Crystal record: Sr3Ir2MnO9 (P63mc)

The starting structure is that of Ba3CuSb2O9 (P63mc), with Cu replaced by Mn, Sb replaced by Ir, and Ba replaced by Sr.

VASP relaxed the atoms and the lattice in PBE+U, with PBE PAW potentials (O, Mn_pv, Sr_sv, Ir), a 520 eV cutoff, Gaussian smearing of 0.05 eV, U = 3.9 eV on Mn d and 5×5×2 k-points along the computed cell's own vectors. r2SCAN was run once at that geometry, with no U, from the same starting spins. The spins are collinear and spin–orbit coupling is left out, so no moment has an orbital part. An atom's moment is the part within a sphere round it, so the atoms' moments needn't add up to the cell's. In a test, such moments on V to Ni lay typically 0.2 to 0.4 μB from measured ordered moments. In a test, a search of spin orders like the one below ended with antiparallel spins for three in four known antiferromagnets, and with parallel ones for seven in eight ferromagnets.

Computing times, on virtual CPUs of a shared server
Method | k-points | Work | Runs | Total CPU time
PBE+U (VASP) | 5×5×2 | 1 cell of 30 atoms, relaxed | 10 | 12 h
r2SCAN (VASP) | 5×5×2 | 1 cell of 30 atoms, fixed geometry | 1 | 2.9 h
A total includes any relaxation, mostly from another method's geometry, and further runs for band edges, spin states, other properties or references, whose cells and meshes can differ.

A machine-learned potential finds that the relaxed structure, once disturbed, distorts and gains about 60 meV per atom or more. In a metal, r2SCAN tends to overstate moments. The PBE+U formation energy is against the pure elements, each relaxed by the same method but with no U on Mn. It includes the fitted corrections of Wang et al. (2021) that the Materials Project uses: −0.687 eV for each O and −1.668 eV for each Mn. In a test on known compounds, such values lay typically 0.05 eV per atom from measured enthalpies, and over 0.18 in one case of ten. It doesn't show whether the crystal is stable against other compounds.

Net spin moment of the 30-atom cell: PBE+U gives 0.00 μB, r2SCAN gives 0.04 μB
Formation energy: PBE+U gives −2.142 eV/atom
Volume: PBE+U gives 13.25 Å³ per atom

In PBE+U the state given has antiparallel spins that cancel, and no gap or one of under 0.1 eV. Its spins started with sizes of 5 μB on Mn and 1 μB on Ir. The crystal was first relaxed from a start with parallel spins, and two other patterns of signs were then tried at that geometry. The lower lay 14 meV per atom of Ir or Mn below the first state, so it was relaxed in its turn and is the one given. The first had parallel spins, with a net moment of 14.00 μB for this cell. An order that wasn't tried may lie lower. The relaxation kept the symmetry of the atoms and their starting spins. Any distortions of under 0.02 Å were then averaged out.

The crystal is hexagonal (P63mc). Its 30-atom cell in fractional coordinates:
a, b, c = 5.699, 5.699, 14.132 Å; α, β, γ = 90°, 90°, 120°
O 0.1634 0.3268 0.9136
O 0.8366 0.1634 0.4136
O 0.3268 0.1634 0.4136
O 0.6732 0.8366 0.9136
O 0.1634 0.8366 0.9136
O 0.8366 0.6732 0.4136
O 0.4928 0.9856 0.752
O 0.5072 0.4928 0.252
O 0.9856 0.4928 0.252
O 0.0144 0.5072 0.752
O 0.4928 0.5072 0.752
O 0.5072 0.0144 0.252
O 0.8446 0.6892 0.08
O 0.1554 0.8446 0.58
O 0.6892 0.8446 0.58
O 0.3108 0.1554 0.08
O 0.8446 0.1554 0.08
O 0.1554 0.3108 0.58
Mn 0.6667 0.3333 0.145
Mn 0.3333 0.6667 0.645
Sr 0.3333 0.6667 0.3913
Sr 0.6667 0.3333 0.8913
Sr 0.3333 0.6667 0.1012
Sr 0.6667 0.3333 0.6012
Sr 0 0 0.2401
Sr 0 0 0.7401
Ir 0 0 0.4945
Ir 0 0 0.9945
Ir 0.6667 0.3333 0.3383
Ir 0.3333 0.6667 0.8383

Spin moments in μB, in the same order of atoms:
PBE+U: −0.14 0.14 0.14 −0.14 −0.14 0.14 0.01 −0.01 −0.01 0.01 0.01 −0.01 −0.06 0.06 0.06 −0.06 −0.06 0.06 4.23 −4.23 0.01 −0.01 −0.01 0.01 0.00 0.00 0.83 −0.83 0.34 −0.34
r2SCAN: −0.20 0.20 0.20 −0.20 −0.20 0.20 −0.02 0.02 0.02 −0.02 −0.02 0.02 −0.03 0.03 0.03 −0.03 −0.03 0.03 3.83 −3.82 0.01 −0.01 0.00 0.00 0.00 0.00 0.89 −0.89 0.73 −0.72